Crystal record: Hg5ZnSTe5 (P3m1)

Hg5ZnSTe5 was built from Cd5ZnSTe5 (P3m1; itself made from CdTe by substitution) by replacing Cd by Hg.

Structure relaxed by r2SCAN in our DFT code. Also run on that structure: the hybrid r2SCANh (VASP). Relaxed separately: PBEsol (GPAW) and the machine-learned potential PET-OMat-S+D3(BJ).

Computing times, on virtual CPUs of a shared AMD EPYC server
Method | k-points | One run
r2SCAN (our DFT code) | 7×7×1 | 84 s on 1 CPU
r2SCAN (VASP) | 7×7×1 | not given
PBEsol (GPAW) | 7×7×1 | not given
r2SCAN+SOC (our DFT code) | 7×7×1 | 62 s on 4 CPUs
r2SCAN-L (VASP) | 7×7×1 | not given
r2SCANh (VASP) | 4×4×1 | not given
HSE06 (VASP) | 4×4×1 | not given
PET-OMat-S+D3(BJ) | n/a | under 1 s on 1 CPU
One run is the wall time to compute the 12-atom cell from scratch, at fixed geometry with those k-points, plus any analysis of its bands, orbitals and charges, which differs between methods. Semilocal runs correct the energies, forces and stresses of HSE06 (VASP) for a coarse k-mesh, and a single run's time leaves them out.

Spin-orbit coupling is left out of the properties listed below, though the crystal holds Hg and Te. The formation energy's elemental references include the S8 molecule. r2SCANh is a global hybrid on r2SCAN. A review of the runs doubts the band gap from r2SCANh (VASP), as the run may have ended in a false, metastable or unconverged electronic or spin state. A review of the runs doubts the band gap from r2SCANh (VASP), as the k-mesh, or the interpolation on it, may be too coarse.

The crystal is trigonal (P3m1). Its primitive cell in extended XYZ format, in Å:
12
Lattice="4.5094 0 0 -2.2547 3.9052 0 0 0 22.2925" pbc="T T T"
S 2.255 1.302 13.856
Zn 0 2.603 7.571
Hg 0 2.603 0.046
Hg 2.255 1.302 3.954
Hg 2.255 1.302 11.294
Hg 0 2.603 14.518
Hg 2.255 1.302 18.435
Te 0 2.603 2.867
Te 2.255 1.302 6.78
Te 0 2.603 10.224
Te 0 2.603 17.373
Te 2.255 1.302 21.264

Zn has 4 Te at 2.65 to 2.72 Å.

Band gap (eV): r2SCAN gives 0.00, PBEsol gives 0.00, r2SCANh gives 0.22
Formation energy (eV/atom): r2SCAN gives −0.230, PBEsol gives −0.185, PET-OMat-S+D3(BJ) gives −0.127
Volume per atom (Å³): r2SCAN gives 32.71, PBEsol gives 31.86, PET-OMat-S+D3(BJ) gives 32.42
Bulk modulus (GPa): PET-OMat-S+D3(BJ) gives 42

It has no band gap in r2SCAN. It has none in HSE06 either. The hybrid HSE06 in our DFT code has no result, as its electronic state failed the program's own checks.

At 0 K, PET-OMat-S+D3(BJ) finds a vibration that is very soft or unstable.